Relaxed structures: P3N5

The amount of As in P3N5 was varied, by putting it in place of one P atom (site 2 of 2) in cells of 32 and 16 atoms. In each cell the atoms and the lattice relaxed.

As substituting for P (site 2 of 2) in P3N5 (C2/c), 8.33% As, relaxed in HSE06:
32
Lattice="0.0364 5.9098 0.0423 -8.1662 -0.0506 -0.0095 0.0642 -2.8947 8.2646" pbc="T T T"
P -0.065 0.076 0.014
N -5.368 3.772 0.4
N -1.345 0.857 0.456
N -3.465 2.158 1.297
N -7.682 5.008 1.325
P -1.857 1.749 1.634
As -5.921 4.743 1.668
N -0.938 2.891 2.123
N -5.142 0.178 2.19
P -4.171 1.301 2.593
P -0.144 4.126 2.614
N -2.566 0.866 2.92
N -6.699 3.76 3.013
N -0.797 -0.913 3.709
N -4.68 2.276 3.705
P -2.017 -0.078 4.187
P -6.036 2.852 4.235
N -3.343 -0.695 4.738
N -7.25 2.028 4.743
N -1.381 0.912 5.375
N -5.483 3.839 5.459
P -3.902 -1.712 5.783
P -7.939 1.154 5.826
N -2.969 2.993 6.203
N -7.169 -0.089 6.332
P -2.119 1.78 6.646
P -6.234 -1.256 6.733
N -4.609 -0.909 7.112
N -0.517 2.13 7.072
N -2.708 0.814 7.718
N -6.807 -2.232 7.815
P -3.993 0.128 8.265

As substituting for P (site 2 of 2) in P3N5 (C2/c), 8.33% As, relaxed in PBEsol:
32
Lattice="0.0346 5.9061 0.0428 -8.1939 -0.0479 0.0009 0.0547 -2.8924 8.2977" pbc="T T T"
P -0.061 0.074 0.007
N -1.365 0.847 0.428
N -5.354 3.849 0.365
N -3.493 2.145 1.299
N -7.72 4.985 1.327
P -1.875 1.727 1.628
As -5.937 4.771 1.677
N -0.96 2.865 2.156
N -5.303 0.262 2.327
P -4.197 1.317 2.626
P -0.143 4.105 2.622
N -2.592 0.817 2.904
N -6.715 3.725 3.006
N -0.772 -0.919 3.738
N -4.633 2.331 3.755
P -2.022 -0.094 4.196
P -6.043 2.851 4.252
N -7.252 1.991 4.739
N -3.361 -0.701 4.753
N -1.396 0.927 5.371
N -5.525 3.848 5.49
P -3.931 -1.708 5.813
P -7.972 1.156 5.841
N -3.025 2.978 6.272
N -7.249 -0.105 6.403
P -2.13 1.775 6.672
P -6.271 -1.252 6.782
N -4.64 -0.879 7.139
N -0.517 2.159 7.067
N -2.665 0.773 7.761
N -6.807 -2.237 7.893
P -4 0.146 8.297

As substituting for P (site 2 of 2) in P3N5 (C2/c), 8.33% As, relaxed in r2SCAN:
32
Lattice="0.0342 5.902 0.0424 -8.164 -0.0475 -0.0034 0.0591 -2.8909 8.274" pbc="T T T"
P -0.061 0.071 0.008
N -1.35 0.847 0.441
N -5.322 3.846 0.379
N -3.476 2.142 1.291
N -7.687 4.978 1.316
P -1.864 1.726 1.628
As -5.914 4.759 1.679
N -0.956 2.865 2.149
N -5.264 0.25 2.294
P -4.183 1.314 2.61
P -0.147 4.104 2.612
N -2.583 0.822 2.899
N -6.694 3.729 3.002
N -0.778 -0.917 3.716
N -4.63 2.321 3.728
P -2.014 -0.091 4.184
P -6.02 2.851 4.239
N -3.337 -0.705 4.748
N -7.217 1.991 4.734
N -1.387 0.93 5.353
N -5.499 3.848 5.469
P -3.91 -1.706 5.801
P -7.938 1.156 5.824
N -3.01 2.977 6.252
N -7.214 -0.1 6.375
P -2.122 1.775 6.649
P -6.248 -1.249 6.753
N -4.621 -0.881 7.119
N -0.516 2.152 7.05
N -2.663 0.777 7.725
N -6.792 -2.229 7.851
P -3.981 0.143 8.272

As substituting for P (site 2 of 2) in P3N5 (C2/c), 16.7% As, relaxed in HSE06:
16
Lattice="-4.1429 -3.0071 -0.031 -4.076 2.9141 0.0335 -0.0372 2.8686 -8.2644" pbc="T T T"
N -1.491 3.653 -7.922
N -7.755 2.132 -6.887
As -6.001 1.693 -6.656
N -4.823 2.835 -6.329
P -4.241 4.109 -5.648
N -6.782 0.832 -5.217
N -0.922 1.95 -4.564
P -2.097 2.795 -4.006
N -3.418 2.162 -3.464
N -5.562 0.711 -2.821
P -3.956 1.11 -2.437
N -3.026 -0.091 -2.142
P -6.31 1.601 -1.572
N -4.696 1.894 -1.104
N -7.004 0.679 -0.528
P -4.228 -2.919 -0.034

As substituting for P (site 2 of 2) in P3N5 (C2/c), 16.7% As, relaxed in PBEsol:
16
Lattice="-4.1618 -2.9984 -0.0197 -4.0926 2.9027 0.0379 -0.0206 2.8687 -8.2926" pbc="T T T"
P -4.281 -0.029 -8.304
N -1.528 3.634 -7.965
N -7.78 2.181 -6.862
As -6.004 1.711 -6.673
N -4.741 2.808 -6.414
P -4.239 4.102 -5.66
N -6.793 0.863 -5.197
N -0.966 1.888 -4.574
P -2.114 2.781 -4.012
N -3.471 2.186 -3.48
N -5.575 0.671 -2.797
P -3.965 1.106 -2.44
N -2.992 -0.081 -2.188
P -6.327 1.589 -1.559
N -4.703 1.872 -1.082
N -7.04 0.693 -0.496

As substituting for P (site 2 of 2) in P3N5 (C2/c), 16.7% As, relaxed in r2SCAN:
16
Lattice="-4.1427 -2.9958 -0.0205 -4.0757 2.9029 0.0351 -0.025 2.8701 -8.2719" pbc="T T T"
P -4.263 -0.029 -8.286
N -1.514 3.635 -7.927
N -7.741 2.178 -6.854
As -5.977 1.71 -6.647
N -4.739 2.823 -6.395
P -4.227 4.109 -5.653
N -6.769 0.869 -5.181
N -0.969 1.898 -4.576
P -2.109 2.782 -4.004
N -3.453 2.178 -3.469
N -5.552 0.671 -2.792
P -3.945 1.102 -2.435
N -2.974 -0.079 -2.185
P -6.302 1.591 -1.563
N -4.684 1.869 -1.082
N -7.024 0.705 -0.511
